Relaxed structures: GaAl2N3

Hydrostatic pressure was applied to GaAl2N3. The atoms and the lattice relaxed at each pressure.

GaAl2N3 (I-4m2), relaxed in r2SCAN (VASP):
{"group": "I-4m2", "cell": {"a": 3.124, "c": 13.21}, "sites": [["Al", "4e", 0, 0, 0.3315], ["Ga", "2a", 0, 0, 0], ["N", "2d", 0, 0.5, 0.75], ["N", "4f", 0, 0.5, 0.0881]]}

GaAl2N3 (I-4m2), relaxed in LDA (GPAW):
{"group": "I-4m2", "cell": {"a": 3.119, "c": 13.18}, "sites": [["Al", "4e", 0, 0, 0.331], ["Ga", "2a", 0, 0, 0], ["N", "2d", 0, 0.5, 0.75], ["N", "4f", 0, 0.5, 0.0891]]}

GaAl2N3 (I-4m2), at 1.5 GPa, relaxed in r2SCAN (VASP):
{"group": "I-4m2", "cell": {"a": 3.116, "c": 13.177}, "sites": [["Al", "4e", 0, 0, 0.3314], ["Ga", "2a", 0, 0, 0], ["N", "2d", 0, 0.5, 0.75], ["N", "4f", 0, 0.5, 0.0881]]}

GaAl2N3 (I-4m2), at 1.5 GPa, relaxed in PBEsol (VASP):
{"group": "I-4m2", "cell": {"a": 3.12, "c": 13.18}, "sites": [["Al", "4e", 0, 0, 0.3317], ["Ga", "2a", 0, 0, 0], ["N", "2d", 0, 0.5, 0.75], ["N", "4f", 0, 0.5, 0.0875]]}

GaAl2N3 (I-4m2), at 1.5 GPa, relaxed in LDA (GPAW):
{"group": "I-4m2", "cell": {"a": 3.112, "c": 13.148}, "sites": [["Al", "4e", 0, 0, 0.331], ["Ga", "2a", 0, 0, 0], ["N", "2d", 0, 0.5, 0.75], ["N", "4f", 0, 0.5, 0.0891]]}

GaAl2N3 (I-4m2), at 3 GPa, relaxed in r2SCAN (VASP):
{"group": "I-4m2", "cell": {"a": 3.109, "c": 13.146}, "sites": [["Al", "4e", 0, 0, 0.3314], ["Ga", "2a", 0, 0, 0], ["N", "2d", 0, 0.5, 0.75], ["N", "4f", 0, 0.5, 0.0881]]}

GaAl2N3 (I-4m2), at 3 GPa, relaxed in PBEsol (VASP):
{"group": "I-4m2", "cell": {"a": 3.112, "c": 13.147}, "sites": [["Al", "4e", 0, 0, 0.3317], ["Ga", "2a", 0, 0, 0], ["N", "2d", 0, 0.5, 0.75], ["N", "4f", 0, 0.5, 0.0875]]}

GaAl2N3 (I-4m2), at 3 GPa, relaxed in LDA (GPAW):
{"group": "I-4m2", "cell": {"a": 3.106, "c": 13.117}, "sites": [["Al", "4e", 0, 0, 0.331], ["Ga", "2a", 0, 0, 0], ["N", "2d", 0, 0.5, 0.75], ["N", "4f", 0, 0.5, 0.0892]]}

GaAl2N3 (I-4m2), at 6 GPa, relaxed in r2SCAN (VASP):
{"group": "I-4m2", "cell": {"a": 3.096, "c": 13.087}, "sites": [["Al", "4e", 0, 0, 0.3314], ["Ga", "2a", 0, 0, 0], ["N", "2d", 0, 0.5, 0.75], ["N", "4f", 0, 0.5, 0.0881]]}

GaAl2N3 (I-4m2), at 6 GPa, relaxed in PBEsol (VASP):
{"group": "I-4m2", "cell": {"a": 3.098, "c": 13.083}, "sites": [["Al", "4e", 0, 0, 0.3316], ["Ga", "2a", 0, 0, 0], ["N", "2d", 0, 0.5, 0.75], ["N", "4f", 0, 0.5, 0.0875]]}

GaAl2N3 (I-4m2), at 6 GPa, relaxed in LDA (GPAW):
{"group": "I-4m2", "cell": {"a": 3.093, "c": 13.058}, "sites": [["Al", "4e", 0, 0, 0.3309], ["Ga", "2a", 0, 0, 0], ["N", "2d", 0, 0.5, 0.75], ["N", "4f", 0, 0.5, 0.0892]]}
